Relaxed structures: Hf4AuGaN2

In Hf4AuGaN2, every Au atom was replaced by As or Ag. Each began in the structure of Hf4AuGaN2, and the atoms and the lattice relaxed within its symmetry.

Hf4AuGaN2 (P-6m2), relaxed in r2SCAN+SOC:
{"group": "P-6m2", "cell": {"a": 3.229, "c": 13.798}, "sites": [["Au", "1e", "2/3", "1/3", 0], ["Ga", "1b", 0, 0, 0.5], ["Hf", "2g", 0, 0, 0.1606], ["Hf", "2i", "2/3", "1/3", 0.3416], ["N", "2h", "1/3", "2/3", 0.2499]]}

Hf4AsGaN2 (P-6m2), relaxed in r2SCAN+SOC:
{"group": "P-6m2", "cell": {"a": 3.307, "c": 12.938}, "sites": [["As", "1e", "2/3", "1/3", 0], ["Ga", "1b", 0, 0, 0.5], ["Hf", "2g", 0, 0, 0.1445], ["Hf", "2i", "2/3", "1/3", 0.3334], ["N", "2h", "1/3", "2/3", 0.2405]]}

Hf4AgGaN2 (P-6m2), relaxed in PBEsol:
{"group": "P-6m2", "cell": {"a": 3.189, "c": 14.006}, "sites": [["Ag", "1e", "2/3", "1/3", 0], ["Ga", "1b", 0, 0, 0.5], ["Hf", "2g", 0, 0, 0.1657], ["Hf", "2i", "2/3", "1/3", 0.3436], ["N", "2h", "1/3", "2/3", 0.2541]]}

Hf4AgGaN2 (P-6m2), relaxed in r2SCAN+SOC:
{"group": "P-6m2", "cell": {"a": 3.207, "c": 14.089}, "sites": [["Ag", "1e", "2/3", "1/3", 0], ["Ga", "1b", 0, 0, 0.5], ["Hf", "2g", 0, 0, 0.1661], ["Hf", "2i", "2/3", "1/3", 0.3442], ["N", "2h", "1/3", "2/3", 0.2542]]}

Hf4AsGaN2 (P-6m2), held on the lattice of Hf4AuGaN2, relaxed in r2SCAN:
{"group": "P-6m2", "cell": {"a": 3.231, "c": 13.823}, "sites": [["As", "1e", "2/3", "1/3", 0], ["Ga", "1b", 0, 0, 0.5], ["Hf", "2g", 0, 0, 0.1445], ["Hf", "2i", "2/3", "1/3", 0.3314], ["N", "2h", "1/3", "2/3", 0.239]]}

Hf4AsGaN2 (P-6m2), held on the lattice of Hf4AuGaN2, relaxed in PBEsol:
{"group": "P-6m2", "cell": {"a": 3.209, "c": 13.762}, "sites": [["As", "1e", "2/3", "1/3", 0], ["Ga", "1b", 0, 0, 0.5], ["Hf", "2g", 0, 0, 0.146], ["Hf", "2i", "2/3", "1/3", 0.3318], ["N", "2h", "1/3", "2/3", 0.2401]]}

Hf4AsGaN2 (P-6m2), held on the lattice of Hf4AuGaN2, relaxed in r2SCAN+SOC:
{"group": "P-6m2", "cell": {"a": 3.229, "c": 13.798}, "sites": [["As", "1e", "2/3", "1/3", 0], ["Ga", "1b", 0, 0, 0.5], ["Hf", "2g", 0, 0, 0.1447], ["Hf", "2i", "2/3", "1/3", 0.3315], ["N", "2h", "1/3", "2/3", 0.2392]]}
